Relaxed structures: KNa2LaI6

Biaxial strain was applied to KNa2LaI6 in the (0001) plane. Positive strain is tensile. Indices refer to the conventional cell of the ordered crystal (R3). The atoms and the rest of the lattice relaxed, so that the only stress is the imposed one.

KNa2LaI6 (R3), relaxed in r2SCAN:
{"group": "R3", "cell": {"a": 8.198, "c": 22.486}, "sites": [["I", "9b", 0.0038, 0.3271, 0.1073], ["I", "9b", 0.0564, 0.7083, 0.2704], ["K", "3a", 0, 0, 0.0007], ["La", "3a", 0, 0, 0.5132], ["Na", "3a", 0, 0, 0.1925], ["Na", "3a", 0, 0, 0.7021]]}

KNa2LaI6 (R3), relaxed in r2SCAN+D3(BJ):
{"group": "R3", "cell": {"a": 8.108, "c": 22.219}, "sites": [["I", "9b", 0.008, 0.3412, 0.5596], ["I", "9b", 0.0111, 0.6224, 0.0621], ["K", "3a", 0, 0, 0.9997], ["La", "3a", 0, 0, 0.4867], ["Na", "3a", 0, 0, 0.2985], ["Na", "3a", 0, 0, 0.8085]]}

KNa2LaI6 (R3), +0.5% biaxial strain in the (0001) plane, relaxed in r2SCAN:
{"group": "R3", "cell": {"a": 8.238, "c": 22.37}, "sites": [["I", "9b", 0.011, 0.3397, 0.5595], ["I", "9b", 0.0161, 0.6256, 0.0629], ["K", "3a", 0, 0, 0], ["La", "3a", 0, 0, 0.4872], ["Na", "3a", 0, 0, 0.2972], ["Na", "3a", 0, 0, 0.807]]}

KNa2LaI6 (R3), +0.5% biaxial strain in the (0001) plane, relaxed in PBEsol:
{"group": "R3", "cell": {"a": 8.161, "c": 21.968}, "sites": [["I", "9b", 0.0149, 0.3397, 0.5601], ["I", "9b", 0.0161, 0.6206, 0.0618], ["K", "3a", 0, 0, 0.0029], ["La", "3a", 0, 0, 0.4869], ["Na", "3a", 0, 0, 0.2955], ["Na", "3a", 0, 0, 0.8076]]}

KNa2LaI6 (R3), +1% biaxial strain in the (0001) plane, relaxed in r2SCAN:
{"group": "R3", "cell": {"a": 8.279, "c": 22.253}, "sites": [["I", "9b", 0.0055, 0.3269, 0.1071], ["I", "9b", 0.0579, 0.7071, 0.2705], ["K", "3a", 0, 0, 0.9993], ["La", "3a", 0, 0, 0.5125], ["Na", "3a", 0, 0, 0.1936], ["Na", "3a", 0, 0, 0.7036]]}

KNa2LaI6 (R3), +1% biaxial strain in the (0001) plane, relaxed in PBEsol:
{"group": "R3", "cell": {"a": 8.202, "c": 21.839}, "sites": [["I", "9b", 0.0159, 0.3399, 0.5602], ["I", "9b", 0.0177, 0.6217, 0.0618], ["K", "3a", 0, 0, 0.0036], ["La", "3a", 0, 0, 0.4874], ["Na", "3a", 0, 0, 0.2948], ["Na", "3a", 0, 0, 0.8068]]}

KNa2LaI6 (R3), +1.5% biaxial strain in the (0001) plane, relaxed in r2SCAN:
{"group": "R3", "cell": {"a": 8.32, "c": 22.138}, "sites": [["I", "9b", 0.0129, 0.3399, 0.5597], ["I", "9b", 0.0188, 0.6269, 0.0629], ["K", "3a", 0, 0, 0.0014], ["La", "3a", 0, 0, 0.4879], ["Na", "3a", 0, 0, 0.2958], ["Na", "3a", 0, 0, 0.8058]]}

KNa2LaI6 (R3), +1.5% biaxial strain in the (0001) plane, relaxed in PBEsol:
{"group": "R3", "cell": {"a": 8.242, "c": 21.715}, "sites": [["I", "9b", 0.0167, 0.3402, 0.5603], ["I", "9b", 0.0193, 0.6229, 0.0618], ["K", "3a", 0, 0, 0.0042], ["La", "3a", 0, 0, 0.4879], ["Na", "3a", 0, 0, 0.2941], ["Na", "3a", 0, 0, 0.8061]]}

KNa2LaI6 (R3), +1.5% biaxial strain in the (0001) plane, relaxed in r2SCAN+D3(BJ):
{"group": "R3", "cell": {"a": 8.231, "c": 21.85}, "sites": [["I", "9b", 0.0112, 0.3419, 0.56], ["I", "9b", 0.015, 0.6237, 0.0619], ["K", "3a", 0, 0, 0.0022], ["La", "3a", 0, 0, 0.4879], ["Na", "3a", 0, 0, 0.2961], ["Na", "3a", 0, 0, 0.8067]]}

KNa2LaI6 (R3), +1.5% biaxial strain in the (0001) plane, other dimensions held, relaxed in r2SCAN:
{"group": "R3", "cell": {"a": 8.32, "c": 22.488}, "sites": [["I", "9b", 0.0126, 0.3384, 0.5593], ["I", "9b", 0.0193, 0.6281, 0.0635], ["K", "3a", 0, 0, 0], ["La", "3a", 0, 0, 0.4874], ["Na", "3a", 0, 0, 0.2966], ["Na", "3a", 0, 0, 0.8059]]}

KNa2LaI6 (R3), +1.5% biaxial strain in the (0001) plane, other dimensions held, relaxed in PBEsol:
{"group": "R3", "cell": {"a": 8.242, "c": 22.093}, "sites": [["I", "9b", 0.0161, 0.3386, 0.5598], ["I", "9b", 0.0197, 0.6239, 0.0626], ["K", "3a", 0, 0, 0.0025], ["La", "3a", 0, 0, 0.4873], ["Na", "3a", 0, 0, 0.2952], ["Na", "3a", 0, 0, 0.8064]]}
